Relaxed structures: ZnGeTe2

In ZnGeTe2, every Te atom was replaced by S or Se. Each began in the structure of ZnGeTe2, and the atoms and the lattice relaxed within its symmetry.

ZnGeS2 (R-3m), unstable to distortion according to a learned potential, relaxed in PBEsol (Quantum ESPRESSO):
{"group": "R-3m", "cell": {"a": 3.686, "c": 17.752}, "sites": [["Ge", "3a", 0, 0, 0], ["S", "6c", 0, 0, 0.2443], ["Zn", "3b", 0, 0, 0.5]]}
